Trigonal Gd4ZrIn6Al9 from first principles

The starting structure is that of Tb4ZrAl15 (R-3m), with Tb replaced by Gd, and the Al on one of its sites replaced by In.

Method
VASP relaxed the atoms and the lattice in PBE+U, with PBE PAW potentials (Al, Zr_sv, In_d, Gd), a 520 eV cutoff, Gaussian smearing of 0.1 eV, U = 6 eV on Gd f and 5×5×5 k-points along the computed cell's own vectors. The spins are collinear and spin–orbit coupling is left out, so no moment has an orbital part. An atom's moment is the part within a sphere round it, so the atoms' moments needn't add up to the cell's. In a test, a search of spin orders like the one below ended with antiparallel spins for three in four known antiferromagnets, and with parallel ones for seven in eight ferromagnets.

Computing times, on virtual CPUs of a shared Intel Xeon server
Method | k-points | Work | Runs | Total CPU time
PBE+U (VASP) | 5×5×5 | 1 cell of 20 atoms, relaxed | 6 | 11 h
A total includes any relaxation, mostly from another method's geometry, and further runs for band edges, spin states, other properties or references, whose cells and meshes can differ.

The PBE+U formation energy is against the pure elements, each relaxed by the same method, and has no fitted corrections. In a test on known compounds, such values lay typically 0.05 eV per atom from measured enthalpies, and over 0.18 in one case of ten. It doesn't show whether the crystal is stable against other compounds.

Structure
The crystal is trigonal (R-3m). Its 20-atom cell in JSON:
{"lattice_angstrom": [[6.3249, 0.0, 0.0], [-3.1625, -5.4776, 0.0], [0.0, 3.6517, -12.4807]], "species": ["Al", "Al", "Al", "Al", "Al", "Al", "Al", "Al", "Al", "Zr", "In", "In", "In", "In", "In", "In", "Gd", "Gd", "Gd", "Gd"], "fractional": [[0.5, 0.5, 0.0], [0.5, 0.0, 0.0], [0.0, 0.5, 0.0], [0.5712, 0.6956, 0.82], [0.1244, 0.6956, 0.82], [0.1244, 0.2488, 0.82], [0.4288, 0.3044, 0.18], [0.8756, 0.3044, 0.18], [0.8756, 0.7512, 0.18], [0.0, 0.0, 0.0], [0.8761, 0.2414, 0.6067], [0.3653, 0.2414, 0.6067], [0.3653, 0.7306, 0.6067], [0.1239, 0.7586, 0.3933], [0.6347, 0.7586, 0.3933], [0.6347, 0.2694, 0.3933], [0.8733, 0.7466, 0.6199], [0.1267, 0.2534, 0.3801], [0.6031, 0.2062, 0.8093], [0.3969, 0.7938, 0.1907]]}

Spin moments in μB, in the same order of atoms:
PBE+U: 0.00 0.00 0.00 −0.01 −0.01 −0.01 0.01 0.01 0.01 0.00 0.00 0.00 0.00 0.00 0.00 0.00 6.94 −6.94 6.93 −6.93

Results
Property | Method and value
Net spin moment of the 20-atom cell | PBE+U gives 0.00 μB
Formation energy | PBE+U gives −0.347 eV/atom
Volume | PBE+U gives 21.62 Å³ per atom

In PBE+U the state given has antiparallel spins that cancel, and no gap or one of under 0.1 eV. Its spins started with sizes of 7 μB on Gd. The crystal was first relaxed from a start with parallel spins, and two other patterns of signs were then tried at that geometry. The lower lay 8 meV per atom of Gd below the first state, so it was relaxed in its turn and is the one given. The first had parallel spins, with a net moment of 28.37 μB for this cell. So small a difference leaves the true order open. The relaxation kept the symmetry of the atoms and their starting spins. Any distortions of under 0.02 Å were then averaged out.